Relaxed structures: GaAl3N4

In GaAl3N4, every Al atom was replaced by Sc, Y or In. Each began in the structure of GaAl3N4, and the atoms and the lattice relaxed within its symmetry.

GaSc3N4 (P-6m2), relaxed in PBE (VASP):
{"group": "P-6m2", "cell": {"a": 3.667, "c": 8.981}, "sites": [["Ga", "1b", 0, 0, 0.5], ["N", "1c", "1/3", "2/3", 0], ["N", "1d", "1/3", "2/3", 0.5], ["N", "2g", 0, 0, 0.2515], ["Sc", "1a", 0, 0, 0], ["Sc", "2h", "1/3", "2/3", 0.2549]]}
